Tetragonal RhCuIn3 from first principles

RhCuIn3 was built from NiCuAl3 (Imm2; itself made from Al by substitution) by replacing Ni by Ru, then replacing Ru by Rh, then replacing Al by In.

Structure relaxed by r2SCAN in the program VASP. Relaxed separately: PBEsol (Quantum ESPRESSO), the machine-learned potential PET-OMat-S and BEEF-vdW (VASP).

Computing times, on virtual CPUs of a shared AMD EPYC server
Method | k-points | One run
r2SCAN (VASP) | 11×11×11 | not given
PBEsol (Quantum ESPRESSO) | 11×11×11 | 4.2 min on 8 CPUs
BEEF-vdW (VASP) | 11×11×11 | not given
PET-OMat-S | n/a | under 1 s on 1 CPU
One run is the wall time to compute the 5-atom cell from scratch, at fixed geometry with those k-points, plus any analysis of its bands, orbitals and charges, which differs between methods.

The cell's proportions changed by 27% as it relaxed. A machine-learned potential finds that this structure, once disturbed, distorts and gains at least 68 meV per atom. BEEF-vdW is a GGA with nonlocal correlation for dispersion forces, fitted with surface chemistry in mind. The density of states is a broadened average over interpolated bands, and can be 20% or more from the value at the Fermi level itself.

The crystal is tetragonal (I4mm). Its primitive cell in JSON:
{"lattice_angstrom": [[-3.1948, 0.0, 0.0], [0.0, 3.1948, 0.0], [1.5974, -1.5974, -9.1142]], "species": ["In", "In", "In", "Rh", "Cu"], "fractional": [[0.5995, 0.5995, 0.199], [0.782, 0.782, 0.564], [0.4203, 0.4203, 0.8407], [0.0117, 0.0117, 0.0235], [0.1864, 0.1864, 0.3728]]}

Property | Method and value
Formation energy (eV/atom) | r2SCAN gives −0.102, PBEsol gives −0.081, PET-OMat-S gives −0.072, BEEF-vdW gives −0.062
Volume per atom (Å³) | r2SCAN gives 18.61, PBEsol gives 17.99, PET-OMat-S gives 19.20, BEEF-vdW gives 19.83
Density of states at E_F (states/eV per atom) | r2SCAN gives 0.41, PBEsol gives 0.39, BEEF-vdW gives 0.43

It has no band gap in r2SCAN.

At 0 K, PET-OMat-S finds it unstable against strain.